Crystal record: Mg4CuZn (I422)

The starting structure is a calculated one from the Alexandria database (agm005878921).

Method
Structure relaxed by r2SCAN in our DFT code. Relaxed separately: PBEsol (our DFT code), the machine-learned potential PET-MAD-S 1.6 and r2SCAN+D3(BJ) (our DFT code).

Computing times, on virtual CPUs of a shared AMD EPYC server
Method | k-points | One run
r2SCAN (our DFT code) | 9×9×9 | 59 s on 1 CPU
r2SCAN (VASP) | 9×9×9 | not given
PBEsol (our DFT code) | 9×9×9 | 39 s on 1 CPU
mBEEF (VASP) | 9×9×9 | not given
r2SCAN+D3(BJ) (our DFT code) | 9×9×9 | 36 s on 1 CPU
HSE06 (our DFT code) | 9×9×9 | 62 s on 8 CPUs
HSE12s (our DFT code) | 9×9×9 | 79 s on 8 CPUs
PET-MAD-S 1.6 | n/a | under 1 s on 1 CPU
One run is the wall time to compute the 6-atom cell from scratch, at fixed geometry with those k-points, plus any analysis of its bands, orbitals and charges, which differs between methods.

The density of states is a broadened average over interpolated bands, and can be 20% or more from the value at the Fermi level itself.

Structure
data_Mg4CuZn
_symmetry_space_group_name_H-M 'I422'
_symmetry_Int_Tables_number 97
_cell_length_a 6.568
_cell_length_b 6.568
_cell_length_c 5.152
_cell_angle_alpha 90
_cell_angle_beta 90
_cell_angle_gamma 90
loop_
_atom_site_label
_atom_site_fract_x
_atom_site_fract_y
_atom_site_fract_z
Mg1 0.1639 0.3361 0.25
Cu1 0 0 0
Zn1 0 0 0.5

Properties
Property | r2SCAN | PBEsol | PET-MAD-S 1.6 | r2SCAN+D3(BJ)
Formation energy (eV/atom) | −0.086 | −0.085 | −0.110 | −0.080
Volume per atom (Å³) | 18.52 | 18.38 | 18.55 | 18.04
Bulk modulus (GPa) | n/a | 55 | 53 | n/a
Density of states at E_F (states/eV per atom) | 0.29 | 0.31 | n/a | 0.29
Highest phonon at Γ (cm⁻¹) | n/a | 262 | 270 | n/a

It has no band gap in r2SCAN. It has none in HSE06 or HSE12s either. With 11×11×11 k-points in place of 9×9×9, r2SCAN gives a density of states at E_F of 0.32 states/eV per atom.

Stability
At 0 K, PBEsol finds no imaginary vibration at the zone centre.